Relaxed structures: WO3

In WO3, one O atom in 18 (next to 1 W) was replaced by N, F or S. All runs used one cell of 24 atoms, in which the atoms and the lattice relaxed.

WO3 (P63/mcm), relaxed in PBE0:
{"group": "P6_3/mcm", "cell": {"a": 7.441, "c": 7.469}, "sites": [["O", "6f", 0, 0.5, 0], ["O", "12j", 0.2082, 0.4234, 0.75], ["W", "6g", 0, 0.4631, 0.25]]}

N substituting for O (next to 1 W) in WO3 (P63/mcm), 1 in 18, spin-polarized, relaxed in r2SCAN:
24
Lattice="7.4822 0.0034 0 -3.7382 6.5145 0 0 0 7.5072" pbc="T T T"
O -0.028 6.483 0.002
W 3.518 0.055 1.877
O 2.374 1.431 1.877
O 5.113 1.357 1.877
O 0.025 2.799 1.877
W 5.443 3.134 1.877
W 1.701 3.396 1.877
O 3.749 3.679 1.877
N -1.376 5.107 1.877
O 1.332 5.13 1.877
O -1.803 3.271 3.756
O 1.929 3.28 3.769
O -0.028 6.483 3.751
O 2.43 1.364 5.63
O 5.131 1.389 5.63
O 0.027 2.777 5.63
W 1.8 3.026 5.63
W -1.932 3.49 5.63
O 3.784 3.732 5.63
O 1.409 5.129 5.63
O -1.312 5.158 5.63
W 0.294 6.506 5.63
O -1.803 3.271 7.505
O 1.929 3.28 7.492

N substituting for O (next to 1 W) in WO3 (P63/mcm), 1 in 18, spin-polarized, relaxed in PBEsol:
24
Lattice="7.4611 0.0067 0 -3.7248 6.482 0 0 0 7.5355" pbc="T T T"
W 3.523 0.03 1.884
O 5.103 1.345 1.884
O 2.36 1.414 1.884
O 0.01 2.782 1.884
W 5.445 3.125 1.884
W 1.713 3.357 1.884
O 3.729 3.666 1.884
N -1.355 5.066 1.884
O 1.31 5.101 1.884
O -1.813 3.259 3.771
O 1.911 3.256 3.778
O 0 6.474 3.77
O 2.439 1.365 5.652
O 5.121 1.41 5.652
O 0.021 2.776 5.652
W 1.805 3.042 5.652
W -1.921 3.451 5.652
O 3.761 3.72 5.652
O -1.289 5.135 5.652
O 1.404 5.095 5.652
W 0.276 6.483 5.652
O -1.813 3.259 7.532
O 1.911 3.256 7.525
O 0 6.474 7.533

N substituting for O (next to 1 W) in WO3 (P63/mcm), 1 in 18, spin-polarized, relaxed in r2SCAN+rVV10:
24
Lattice="7.461 0.0036 0 -3.7275 6.4938 0 0 0 7.4989" pbc="T T T"
O -0.025 6.461 0.002
W 3.51 0.055 1.875
O 5.103 1.347 1.875
O 2.363 1.427 1.875
O 0.02 2.785 1.875
W 5.43 3.125 1.875
W 1.698 3.384 1.875
O 3.733 3.671 1.875
N -1.377 5.09 1.875
O 1.33 5.119 1.875
O -0.025 6.461 3.747
O -1.799 3.265 3.751
O 1.922 3.267 3.764
O 2.427 1.353 5.624
O 5.124 1.391 5.624
O 0.021 2.764 5.624
W 1.795 3.016 5.624
W -1.927 3.479 5.624
O 3.767 3.725 5.624
O -1.305 5.148 5.624
O 1.412 5.108 5.624
W 0.296 6.485 5.624
O -1.799 3.265 7.497
O 1.922 3.267 7.484

N substituting for O (next to 1 W) in WO3 (P63/mcm), 1 in 18, spin-polarized, relaxed in PBE0:
24
Lattice="7.4808 0.0069 0 -3.7345 6.5086 0 0 0 7.4726" pbc="T T T"
O -0.03 6.477 0.005
W 3.504 0.059 1.868
O 2.378 1.435 1.868
O 5.109 1.362 1.868
O 0.033 2.807 1.868
W 5.433 3.124 1.868
W 1.693 3.403 1.868
O 3.758 3.675 1.868
N -1.38 5.11 1.868
O 1.333 5.125 1.868
O -1.794 3.258 3.738
O -0.03 6.477 3.732
O 1.939 3.286 3.752
O 2.428 1.371 5.604
O 5.126 1.38 5.604
O 0.04 2.772 5.604
W 1.798 3.02 5.604
W -1.932 3.491 5.604
O 3.797 3.733 5.604
O -1.312 5.144 5.604
O 1.405 5.132 5.604
W 0.301 6.501 5.604
O -1.794 3.258 7.471
O 1.939 3.286 7.457

F substituting for O (next to 1 W) in WO3 (P63/mcm), 1 in 18, relaxed in r2SCAN:
24
Lattice="7.4258 0.017 0 -3.6983 6.4742 0 0 0 7.5245" pbc="T T T"
O 1.859 3.238 0.009
O 5.57 3.264 0.021
O 0.023 6.468 0.021
W 3.649 0.152 1.881
O 5.092 1.348 1.881
O 2.407 1.423 1.881
O 0.03 2.802 1.881
W -1.734 3.061 1.881
W 1.981 3.462 1.881
O 3.764 3.732 1.881
F -1.4 5.123 1.881
O 1.336 5.135 1.881
O 5.57 3.264 3.741
O 0.023 6.468 3.741
O 1.859 3.238 3.753
O 2.36 1.337 5.643
O 5.027 1.401 5.643
O -0.04 2.736 5.643
W 1.736 3.019 5.643
W 5.446 3.419 5.643
O 3.675 3.703 5.643
O -1.326 5.095 5.643
O 1.345 5.057 5.643
W 0.21 6.441 5.643

F substituting for O (next to 1 W) in WO3 (P63/mcm), 1 in 18, relaxed in PBEsol:
24
Lattice="7.42 0.0278 0 -3.686 6.4513 0 0 0 7.5446" pbc="T T T"
O -1.849 3.241 0.021
O 1.861 3.228 0.009
O 0.04 6.455 0.02
W 3.678 0.137 1.886
O 2.417 1.425 1.886
O 5.09 1.36 1.886
O 0.034 2.797 1.886
W -1.742 3.072 1.886
W 1.972 3.41 1.886
O 3.764 3.715 1.886
F -1.403 5.118 1.886
O 1.326 5.111 1.886
O -1.849 3.241 3.751
O 1.861 3.228 3.764
O 0.04 6.455 3.752
O 2.374 1.342 5.658
O 5.021 1.415 5.658
O -0.038 2.739 5.658
W 1.75 3.046 5.658
W 5.459 3.397 5.658
O 3.674 3.693 5.658
O 1.342 5.036 5.658
O -1.308 5.081 5.658
W 0.189 6.433 5.658

F substituting for O (next to 1 W) in WO3 (P63/mcm), 1 in 18, relaxed in r2SCAN+rVV10:
24
Lattice="7.4096 0.0157 0 -3.6913 6.4572 0 0 0 7.5154" pbc="T T T"
O -1.852 3.24 0.021
O 1.855 3.228 0.009
O 0.022 6.449 0.021
W 3.641 0.149 1.879
O 5.084 1.341 1.879
O 2.396 1.421 1.879
O 0.034 2.793 1.879
W -1.729 3.055 1.879
W 1.978 3.45 1.879
O 3.761 3.728 1.879
F -1.404 5.111 1.879
O 1.332 5.125 1.879
O -1.852 3.24 3.737
O 1.855 3.228 3.749
O 0.022 6.449 3.737
O 2.353 1.325 5.637
O 5.018 1.401 5.637
O -0.046 2.724 5.637
W 1.731 3.009 5.637
W 5.432 3.407 5.637
O 3.661 3.695 5.637
O 1.346 5.039 5.637
O -1.323 5.087 5.637
W 0.206 6.422 5.637

S substituting for O (next to 1 W) in WO3 (P63/mcm), 1 in 18, relaxed in r2SCAN:
24
Lattice="7.4942 0.1953 0 -3.5805 6.7168 0 0 0 7.4382" pbc="T T T"
O 2.49 1.528 1.86
O 5.169 1.471 1.86
O 0.032 2.814 1.86
W 2.088 3.236 1.86
W 5.751 3.153 1.86
O 3.779 3.785 1.86
O 1.324 5.217 1.86
S -1.777 5.563 1.86
W 0.188 6.56 1.86
O 3.863 0.132 3.734
O 1.876 3.441 3.724
O 5.647 3.49 3.721
W 3.894 0.5 5.579
O 2.539 1.643 5.579
O 5.212 1.633 5.579
O 0.095 3.054 5.579
W -1.598 3.627 5.579
W 2.048 3.739 5.579
O 3.818 4.022 5.579
O -1.271 5.336 5.579
O 1.485 5.419 5.579
O 3.863 0.132 7.423
O 1.876 3.441 7.434
O 5.647 3.49 7.437

S substituting for O (next to 1 W) in WO3 (P63/mcm), 1 in 18, relaxed in PBEsol:
24
Lattice="7.4717 0.1686 0 -3.5925 6.6697 0 0 0 7.4701" pbc="T T T"
O 5.634 3.453 0
O 2.47 1.492 1.868
O 5.113 1.454 1.868
O 0.027 2.802 1.868
W 5.714 3.148 1.868
W 2.052 3.209 1.868
O 3.761 3.751 1.868
O 1.309 5.167 1.868
S -1.808 5.529 1.868
W 0.177 6.526 1.868
O 1.871 3.398 3.738
O 5.634 3.453 3.735
O 3.852 0.107 3.752
W 3.875 0.447 5.603
O 2.517 1.607 5.603
O 5.183 1.614 5.603
O 0.09 3.012 5.603
W -1.617 3.587 5.603
W 2.024 3.665 5.603
O 3.807 3.965 5.603
O -1.257 5.304 5.603
O 1.464 5.362 5.603
O 3.852 0.107 7.454
O 1.871 3.398 7.467

S substituting for O (next to 1 W) in WO3 (P63/mcm), 1 in 18, relaxed in r2SCAN+rVV10:
24
Lattice="7.4708 0.1815 0 -3.5809 6.6845 0 0 0 7.4315" pbc="T T T"
O 5.142 1.446 1.858
O 2.474 1.503 1.858
O 0.031 2.788 1.858
W 5.728 3.129 1.858
W 2.071 3.214 1.858
O 3.765 3.757 1.858
O 1.315 5.181 1.858
S -1.802 5.536 1.858
W 0.173 6.522 1.858
O 3.85 0.122 3.73
O 1.865 3.418 3.72
O 5.627 3.463 3.717
W 3.877 0.484 5.574
O 2.52 1.628 5.574
O 5.194 1.626 5.574
O 0.093 3.03 5.574
W -1.596 3.611 5.574
W 2.039 3.712 5.574
O 3.808 4 5.574
O -1.26 5.322 5.574
O 1.477 5.395 5.574
O 3.85 0.122 7.417
O 1.865 3.418 7.427
O 5.627 3.463 7.43

S substituting for O (next to 1 W) in WO3 (P63/mcm), 1 in 18, relaxed in PBE0:
24
Lattice="7.4912 0.1988 0 -3.5761 6.7231 0 0 0 7.4058" pbc="T T T"
O 5.638 3.501 0.001
O 2.488 1.533 1.851
O 5.173 1.483 1.851
O 0.028 2.814 1.851
W 2.098 3.231 1.851
W 5.757 3.151 1.851
O 3.773 3.787 1.851
O 1.314 5.222 1.851
S -1.76 5.566 1.851
W 0.193 6.558 1.851
O 3.868 0.139 3.718
O 1.872 3.444 3.707
O 5.638 3.501 3.702
W 3.899 0.513 5.554
O 2.553 1.646 5.554
O 5.213 1.635 5.554
O 0.09 3.067 5.554
W -1.592 3.632 5.554
W 2.051 3.755 5.554
O 3.807 4.026 5.554
O -1.281 5.33 5.554
O 1.487 5.421 5.554
O 3.868 0.139 7.39
O 1.872 3.444 7.401
